Relaxed structures: Cs2CaCdI6

The outermost plane of I on both faces of a (10-10) film of Cs2CaCdI6 was replaced by Cl or Br. The film has 10 atoms in its cell. They relaxed, at the in-plane lattice that an earlier step gave it.

A (10-10) film of Cs2CaCdI6, about 7 Å thick, relaxed in PBEsol:
10
Lattice="7.1902 0 0 0 8.2563 0 0 0 17.8629" pbc="T T F"
I 1.913 4.128 6.541
Cs 1.877 0 7.025
I 5.341 2.013 7.651
I 5.341 6.244 7.651
Ca 0 4.128 8.931
Cd 3.595 4.128 8.931
I 1.849 2.013 10.212
I 1.849 6.244 10.212
Cs 5.313 0 10.838
I 5.277 4.128 11.322

A (10-10) film of Cs2CaCdI6, about 7 Å thick, relaxed in r2SCAN:
10
Lattice="7.1902 0 0 0 8.2563 0 0 0 17.8629" pbc="T T F"
I 1.894 4.128 6.491
Cs 1.831 0 6.933
I 5.341 2.007 7.626
I 5.341 6.249 7.626
Ca 0 4.128 8.931
Cd 3.595 4.128 8.931
I 1.849 2.007 10.237
I 1.849 6.249 10.237
Cs 5.359 0 10.93
I 5.296 4.128 11.372

A (10-10) film of Cs2CaCdI6, about 7 Å thick, with Cl for the outermost I, relaxed in PBEsol:
10
Lattice="7.1902 0 0 0 8.2563 0 0 0 17.7817" pbc="T T F"
Cl 1.856 4.128 6.972
Cs 1.876 0 7.072
I 5.307 2.037 7.529
I 5.307 6.219 7.529
Ca 0 4.128 8.891
Cd 3.595 4.128 8.891
I 1.884 2.037 10.253
I 1.884 6.219 10.253
Cs 5.315 0 10.71
Cl 5.334 4.128 10.81

A (10-10) film of Cs2CaCdI6, about 7 Å thick, with Cl for the outermost I, relaxed in r2SCAN:
10
Lattice="7.1902 0 0 0 8.2563 0 0 0 17.7817" pbc="T T F"
Cl 1.856 4.128 6.948
Cs 1.824 0 6.989
I 5.316 2.033 7.49
I 5.316 6.223 7.49
Ca 0 4.128 8.891
Cd 3.595 4.128 8.891
I 1.874 2.033 10.292
I 1.874 6.223 10.292
Cs 5.367 0 10.793
Cl 5.334 4.128 10.834

A (10-10) film of Cs2CaCdI6, about 7 Å thick, with Br for the outermost I, relaxed in PBEsol:
10
Lattice="7.1902 0 0 0 8.2563 0 0 0 17.7817" pbc="T T F"
Br 1.879 4.128 6.775
Cs 1.875 0 7.037
I 5.322 2.028 7.56
I 5.322 6.228 7.56
Ca 0 4.128 8.891
Cd 3.595 4.128 8.891
I 1.868 2.028 10.221
I 1.868 6.228 10.221
Cs 5.315 0 10.744
Br 5.311 4.128 11.007

A (10-10) film of Cs2CaCdI6, about 7 Å thick, with Br for the outermost I, relaxed in r2SCAN:
10
Lattice="7.1902 0 0 0 8.2563 0 0 0 17.7817" pbc="T T F"
Br 1.873 4.128 6.745
Cs 1.827 0 6.951
I 5.328 2.024 7.526
I 5.328 6.232 7.526
Ca 0 4.128 8.891
Cd 3.595 4.128 8.891
I 1.862 2.024 10.255
I 1.862 6.232 10.255
Cs 5.363 0 10.831
Br 5.318 4.128 11.037
